Relaxed structures: Rb2K2BeAsP

A uniaxial stress strained Rb2K2BeAsP along [11-20]. Positive strain is tensile. The atoms and the rest of the lattice relaxed, so that the only stress is the imposed one.

Rb2K2BeAsP (R3m), relaxed in r2SCAN:
{"group": "R3m", "cell": {"a": 5.696, "c": 26.514}, "sites": [["As", "3a", 0, 0, 0.0763], ["Be", "3a", 0, 0, 0.998], ["K", "3a", 0, 0, 0.3736], ["K", "3a", 0, 0, 0.6262], ["P", "3a", 0, 0, 0.9233], ["Rb", "3a", 0, 0, 0.2095], ["Rb", "3a", 0, 0, 0.7931]]}

Rb2K2BeAsP (R3m), relaxed in r2SCAN+D4:
{"group": "R3m", "cell": {"a": 5.675, "c": 26.453}, "sites": [["As", "3a", 0, 0, 0.0764], ["Be", "3a", 0, 0, 0.998], ["K", "3a", 0, 0, 0.3733], ["K", "3a", 0, 0, 0.6264], ["P", "3a", 0, 0, 0.9233], ["Rb", "3a", 0, 0, 0.2094], ["Rb", "3a", 0, 0, 0.7932]]}

Rb2K2BeAsP (R3m), -1% uniaxial strain along [11-20], relaxed in r2SCAN:
{"group": "Cm", "cell": {"a": 9.902, "b": 5.638, "c": 9.427, "beta": 110.19}, "sites": [["As", "2a", 0.4217, 0.5, 0.7714], ["Be", "2a", 0.0021, 0, 0.006], ["K", "2a", 0.1256, 0.5, 0.8802], ["K", "2a", 0.3748, 0, 0.1206], ["P", "2a", 0.0786, 0, 0.2296], ["Rb", "2a", 0.2048, 0, 0.6204], ["Rb", "2a", 0.2924, 0.5, 0.3719]]}

Rb2K2BeAsP (R3m), -2% uniaxial strain along [11-20], relaxed in r2SCAN:
{"group": "Cm", "cell": {"a": 9.94, "b": 5.582, "c": 9.428, "beta": 110.01}, "sites": [["As", "2a", 0.42, 0.5, 0.7717], ["Be", "2a", 0.0022, 0, 0.0059], ["K", "2a", 0.1252, 0.5, 0.8813], ["K", "2a", 0.3755, 0, 0.1196], ["P", "2a", 0.0802, 0, 0.2292], ["Rb", "2a", 0.2028, 0, 0.62], ["Rb", "2a", 0.2942, 0.5, 0.3722]]}

Rb2K2BeAsP (R3m), -2% uniaxial strain along [11-20], relaxed in PBEsol:
{"group": "Cm", "cell": {"a": 9.825, "b": 5.52, "c": 9.348, "beta": 110.14}, "sites": [["As", "2a", 0.4199, 0.5, 0.7692], ["Be", "2a", 0.0023, 0, 0.0061], ["K", "2a", 0.1251, 0.5, 0.8795], ["K", "2a", 0.3758, 0, 0.1216], ["P", "2a", 0.0803, 0, 0.2319], ["Rb", "2a", 0.2034, 0, 0.6207], ["Rb", "2a", 0.2933, 0.5, 0.371]]}

Rb2K2BeAsP (R3m), -3% uniaxial strain along [11-20], relaxed in r2SCAN:
{"group": "Cm", "cell": {"a": 9.983, "b": 5.525, "c": 9.419, "beta": 109.74}, "sites": [["As", "2a", 0.4176, 0.5, 0.7721], ["Be", "2a", 0.0023, 0, 0.0058], ["K", "2a", 0.1242, 0.5, 0.8824], ["K", "2a", 0.3766, 0, 0.1187], ["P", "2a", 0.0825, 0, 0.2287], ["Rb", "2a", 0.2005, 0, 0.6196], ["Rb", "2a", 0.2963, 0.5, 0.3726]]}

Rb2K2BeAsP (R3m), -3% uniaxial strain along [11-20], relaxed in PBEsol:
{"group": "Cm", "cell": {"a": 9.867, "b": 5.463, "c": 9.34, "beta": 109.86}, "sites": [["As", "2a", 0.4175, 0.5, 0.7696], ["Be", "2a", 0.0024, 0, 0.006], ["K", "2a", 0.1241, 0.5, 0.8806], ["K", "2a", 0.377, 0, 0.1208], ["P", "2a", 0.0827, 0, 0.2314], ["Rb", "2a", 0.201, 0, 0.6203], ["Rb", "2a", 0.2954, 0.5, 0.3713]]}

Rb2K2BeAsP (R3m), -3% uniaxial strain along [11-20], relaxed in r2SCAN+D4:
{"group": "Cm", "cell": {"a": 9.948, "b": 5.504, "c": 9.392, "beta": 109.68}, "sites": [["As", "2a", 0.4173, 0.5, 0.7718], ["Be", "2a", 0.0023, 0, 0.0057], ["K", "2a", 0.1245, 0.5, 0.8831], ["K", "2a", 0.3764, 0, 0.1183], ["P", "2a", 0.0828, 0, 0.2289], ["Rb", "2a", 0.2002, 0, 0.6194], ["Rb", "2a", 0.2966, 0.5, 0.3728]]}

Rb2K2BeAsP (R3m), -3% uniaxial strain along [11-20], other dimensions held, relaxed in r2SCAN:
{"group": "Cm", "cell": {"a": 9.865, "b": 5.525, "c": 9.43, "beta": 110.41}, "sites": [["As", "2a", 0.4208, 0.5, 0.7715], ["Be", "2a", 0.0021, 0, 0.0057], ["K", "2a", 0.127, 0.5, 0.8834], ["K", "2a", 0.3741, 0, 0.1181], ["P", "2a", 0.0792, 0, 0.2292], ["Rb", "2a", 0.2021, 0, 0.6192], ["Rb", "2a", 0.2947, 0.5, 0.373]]}

Rb2K2BeAsP (R3m), -3% uniaxial strain along [11-20], other dimensions held, relaxed in PBEsol:
{"group": "Cm", "cell": {"a": 9.755, "b": 5.463, "c": 9.338, "beta": 110.38}, "sites": [["As", "2a", 0.4201, 0.5, 0.7689], ["Be", "2a", 0.0022, 0, 0.0059], ["K", "2a", 0.1264, 0.5, 0.8814], ["K", "2a", 0.3748, 0, 0.1203], ["P", "2a", 0.0799, 0, 0.2319], ["Rb", "2a", 0.2025, 0, 0.6199], ["Rb", "2a", 0.294, 0.5, 0.3717]]}
